Relaxed structures: Ta2NbCN2

In Ta2NbCN2, one N atom in 8 (next to 6 Ta) was replaced by B, O or P. All runs used one cell of 24 atoms, in which the atoms and the lattice relaxed.

Ta2NbCN2 (P3m1), relaxed in r2SCAN (our DFT code):
{"group": "P3m1", "cell": {"a": 2.976, "c": 8.616}, "sites": [["C", "1a", 0, 0, 0.6677], ["N", "1a", 0, 0, 0.0034], ["N", "1a", 0, 0, 0.3284], ["Nb", "1b", "1/3", "2/3", 0.5021], ["Ta", "1b", "1/3", "2/3", 0.1671], ["Ta", "1b", "1/3", "2/3", 0.8313]]}

Ta2NbCN2 (P3m1), relaxed in MS-PBEl (VASP):
{"group": "P3m1", "cell": {"a": 2.973, "c": 8.619}, "sites": [["C", "1a", 0, 0, 0.6675], ["N", "1a", 0, 0, 0.0035], ["N", "1a", 0, 0, 0.3287], ["Nb", "1b", "1/3", "2/3", 0.5021], ["Ta", "1b", "1/3", "2/3", 0.1671], ["Ta", "1b", "1/3", "2/3", 0.8311]]}

Ta2NbCN2 (P3m1), relaxed in HSE06 (our DFT code):
{"group": "P3m1", "cell": {"a": 2.965, "c": 8.577}, "sites": [["C", "1a", 0, 0, 0.6669], ["N", "1a", 0, 0, 0.003], ["N", "1a", 0, 0, 0.3296], ["Nb", "1b", "1/3", "2/3", 0.5021], ["Ta", "1b", "1/3", "2/3", 0.1673], ["Ta", "1b", "1/3", "2/3", 0.831]]}

B substituting for N (next to 6 Ta) in Ta2NbCN2 (P3m1), 1 in 8, relaxed in r2SCAN (our DFT code):
{"group": "P3m1", "cell": {"a": 5.995, "c": 8.614}, "sites": [["B", "1a", 0, 0, 0.9979], ["C", "1a", 0, 0, 0.3344], ["C", "3d", 0.5009, 0.0019, 0.3338], ["N", "1a", 0, 0, 0.6686], ["N", "3d", 0.0024, 0.5012, 0.9959], ["N", "3d", 0.502, 0.004, 0.6705], ["Nb", "1c", "2/3", "1/3", 0.4985], ["Nb", "3d", 0.1658, 0.3317, 0.4977], ["Ta", "1c", "2/3", "1/3", 0.1688], ["Ta", "1c", "2/3", "1/3", 0.8332], ["Ta", "3d", 0.167, 0.3339, 0.833], ["Ta", "3d", 0.1675, 0.335, 0.1686]]}

B substituting for N (next to 6 Ta) in Ta2NbCN2 (P3m1), 1 in 8, relaxed in PBEsol (our DFT code):
{"group": "P3m1", "cell": {"a": 5.958, "c": 8.576}, "sites": [["B", "1a", 0, 0, 0.9978], ["C", "1a", 0, 0, 0.3344], ["C", "3d", 0.5008, 0.0016, 0.3344], ["N", "1a", 0, 0, 0.6687], ["N", "3d", 0.002, 0.501, 0.996], ["N", "3d", 0.5019, 0.0038, 0.6696], ["Nb", "1c", "2/3", "1/3", 0.4991], ["Nb", "3d", 0.1659, 0.3317, 0.4984], ["Ta", "1c", "2/3", "1/3", 0.1682], ["Ta", "1c", "2/3", "1/3", 0.833], ["Ta", "3d", 0.1673, 0.3347, 0.8325], ["Ta", "3d", 0.1677, 0.3355, 0.1686]]}

B substituting for N (next to 6 Ta) in Ta2NbCN2 (P3m1), 1 in 8, relaxed in MS-PBEl (VASP):
{"group": "P3m1", "cell": {"a": 5.988, "c": 8.619}, "sites": [["B", "1a", 0, 0, 0.9981], ["C", "1a", 0, 0, 0.3342], ["C", "3d", 0.5009, 0.0018, 0.3341], ["N", "1a", 0, 0, 0.6687], ["N", "3d", 0.0021, 0.501, 0.9958], ["N", "3d", 0.502, 0.004, 0.67], ["Nb", "1c", "2/3", "1/3", 0.4985], ["Nb", "3d", 0.1658, 0.3316, 0.4977], ["Ta", "1c", "2/3", "1/3", 0.1689], ["Ta", "1c", "2/3", "1/3", 0.8332], ["Ta", "3d", 0.1671, 0.3341, 0.833], ["Ta", "3d", 0.1676, 0.3352, 0.1688]]}

B substituting for N (next to 6 Ta) in Ta2NbCN2 (P3m1), 1 in 8, relaxed in HSE06 (our DFT code):
{"group": "P3m1", "cell": {"a": 5.973, "c": 8.577}, "sites": [["B", "1a", 0, 0, 0.9983], ["C", "1a", 0, 0, 0.335], ["C", "3d", 0.5007, 0.0014, 0.3346], ["N", "1a", 0, 0, 0.6676], ["N", "3d", 0.0023, 0.5012, 0.9962], ["N", "3d", 0.5019, 0.0038, 0.6694], ["Nb", "1c", "2/3", "1/3", 0.4986], ["Nb", "3d", 0.166, 0.332, 0.4978], ["Ta", "1c", "2/3", "1/3", 0.1689], ["Ta", "1c", "2/3", "1/3", 0.833], ["Ta", "3d", 0.1667, 0.3334, 0.8327], ["Ta", "3d", 0.1675, 0.3351, 0.1689]]}

O substituting for N (next to 6 Ta) in Ta2NbCN2 (P3m1), 1 in 8, relaxed in r2SCAN (our DFT code):
{"group": "P3m1", "cell": {"a": 5.946, "c": 8.646}, "sites": [["C", "1a", 0, 0, 0.331], ["C", "3d", 0.0008, 0.5004, 0.3323], ["N", "1a", 0, 0, 0.6729], ["N", "3d", 0.0007, 0.5003, 0.9963], ["N", "3d", 0.0009, 0.5005, 0.672], ["Nb", "1c", "2/3", "1/3", 0.4978], ["Nb", "3d", 0.1665, 0.333, 0.4978], ["O", "1a", 0, 0, 0.9958], ["Ta", "1c", "2/3", "1/3", 0.1685], ["Ta", "1c", "2/3", "1/3", 0.833], ["Ta", "3d", 0.1685, 0.3371, 0.1711], ["Ta", "3d", 0.1686, 0.3372, 0.8309]]}

O substituting for N (next to 6 Ta) in Ta2NbCN2 (P3m1), 1 in 8, relaxed in PBEsol (our DFT code):
{"group": "P3m1", "cell": {"a": 5.914, "c": 8.599}, "sites": [["C", "1a", 0, 0, 0.3316], ["C", "3d", 0.0008, 0.5004, 0.3328], ["N", "1a", 0, 0, 0.6721], ["N", "3d", 0.0007, 0.5004, 0.9964], ["N", "3d", 0.0009, 0.5004, 0.6712], ["Nb", "1c", "2/3", "1/3", 0.4984], ["Nb", "3d", 0.1665, 0.333, 0.4984], ["O", "1a", 0, 0, 0.9958], ["Ta", "1c", "2/3", "1/3", 0.1681], ["Ta", "1c", "2/3", "1/3", 0.8329], ["Ta", "3d", 0.1684, 0.3368, 0.1706], ["Ta", "3d", 0.1685, 0.337, 0.831]]}

O substituting for N (next to 6 Ta) in Ta2NbCN2 (P3m1), 1 in 8, relaxed in MS-PBEl (VASP):
{"group": "P3m1", "cell": {"a": 5.942, "c": 8.649}, "sites": [["C", "1a", 0, 0, 0.3314], ["C", "3d", 0.0009, 0.5004, 0.3326], ["N", "1a", 0, 0, 0.6724], ["N", "3d", 0.0008, 0.5004, 0.9964], ["N", "3d", 0.001, 0.5005, 0.6715], ["Nb", "1c", "2/3", "1/3", 0.4978], ["Nb", "3d", 0.1665, 0.333, 0.4978], ["O", "1a", 0, 0, 0.9957], ["Ta", "1c", "2/3", "1/3", 0.1686], ["Ta", "1c", "2/3", "1/3", 0.833], ["Ta", "3d", 0.1686, 0.3372, 0.1714], ["Ta", "3d", 0.1687, 0.3374, 0.8308]]}

O substituting for N (next to 6 Ta) in Ta2NbCN2 (P3m1), 1 in 8, relaxed in HSE06 (our DFT code):
{"group": "P3m1", "cell": {"a": 5.924, "c": 8.606}, "sites": [["C", "1a", 0, 0, 0.332], ["C", "3d", 0.0009, 0.5005, 0.3332], ["N", "1a", 0, 0, 0.6718], ["N", "3d", 0.0007, 0.5003, 0.9964], ["N", "3d", 0.0009, 0.5005, 0.671], ["Nb", "1c", "2/3", "1/3", 0.4979], ["Nb", "3d", 0.1665, 0.333, 0.4978], ["O", "1a", 0, 0, 0.9958], ["Ta", "1c", "2/3", "1/3", 0.1687], ["Ta", "1c", "2/3", "1/3", 0.8327], ["Ta", "3d", 0.1685, 0.337, 0.1712], ["Ta", "3d", 0.1685, 0.3371, 0.8307]]}

P substituting for N (next to 6 Ta) in Ta2NbCN2 (P3m1), 1 in 8, relaxed in r2SCAN (our DFT code):
{"group": "P3m1", "cell": {"a": 6.035, "c": 8.73}, "sites": [["C", "1a", 0, 0, 0.3362], ["C", "3d", 0.5021, 0.0042, 0.3355], ["N", "1a", 0, 0, 0.6657], ["N", "3d", 0.0018, 0.5009, 0.9949], ["N", "3d", 0.5025, 0.005, 0.6693], ["Nb", "1c", "2/3", "1/3", 0.498], ["Nb", "3d", 0.1649, 0.3298, 0.498], ["P", "1a", 0, 0, 0.9989], ["Ta", "1c", "2/3", "1/3", 0.1689], ["Ta", "1c", "2/3", "1/3", 0.8336], ["Ta", "3d", 0.1733, 0.3466, 0.1758], ["Ta", "3d", 0.1735, 0.347, 0.826]]}

P substituting for N (next to 6 Ta) in Ta2NbCN2 (P3m1), 1 in 8, relaxed in PBEsol (our DFT code):
{"group": "P3m1", "cell": {"a": 5.999, "c": 8.689}, "sites": [["C", "1a", 0, 0, 0.336], ["C", "3d", 0.5021, 0.0042, 0.3361], ["N", "1a", 0, 0, 0.666], ["N", "3d", 0.0018, 0.5009, 0.9952], ["N", "3d", 0.5025, 0.0051, 0.6683], ["Nb", "1c", "2/3", "1/3", 0.4986], ["Nb", "3d", 0.1652, 0.3303, 0.4986], ["P", "1a", 0, 0, 0.999], ["Ta", "1c", "2/3", "1/3", 0.1683], ["Ta", "1c", "2/3", "1/3", 0.8333], ["Ta", "3d", 0.1733, 0.3466, 0.1757], ["Ta", "3d", 0.1735, 0.3469, 0.8256]]}

P substituting for N (next to 6 Ta) in Ta2NbCN2 (P3m1), 1 in 8, relaxed in MS-PBEl (VASP):
{"group": "P3m1", "cell": {"a": 6.028, "c": 8.733}, "sites": [["C", "1a", 0, 0, 0.3359], ["C", "3d", 0.5022, 0.0044, 0.3358], ["N", "1a", 0, 0, 0.6658], ["N", "3d", 0.0017, 0.5009, 0.9949], ["N", "3d", 0.5026, 0.0051, 0.6687], ["Nb", "1c", "2/3", "1/3", 0.498], ["Nb", "3d", 0.165, 0.33, 0.498], ["P", "1a", 0, 0, 0.9991], ["Ta", "1c", "2/3", "1/3", 0.1691], ["Ta", "1c", "2/3", "1/3", 0.8336], ["Ta", "3d", 0.1733, 0.3465, 0.1761], ["Ta", "3d", 0.1735, 0.3471, 0.826]]}

P substituting for N (next to 6 Ta) in Ta2NbCN2 (P3m1), 1 in 8, relaxed in HSE06 (our DFT code):
{"group": "P3m1", "cell": {"a": 6.012, "c": 8.695}, "sites": [["C", "1a", 0, 0, 0.3368], ["C", "3d", 0.5021, 0.0042, 0.3364], ["N", "1a", 0, 0, 0.6649], ["N", "3d", 0.0018, 0.5009, 0.9954], ["N", "3d", 0.5024, 0.0049, 0.6681], ["Nb", "1c", "2/3", "1/3", 0.498], ["Nb", "3d", 0.1648, 0.3296, 0.498], ["P", "1a", 0, 0, 0.9989], ["Ta", "1c", "2/3", "1/3", 0.1689], ["Ta", "1c", "2/3", "1/3", 0.8334], ["Ta", "3d", 0.1733, 0.3466, 0.1761], ["Ta", "3d", 0.1735, 0.347, 0.8257]]}
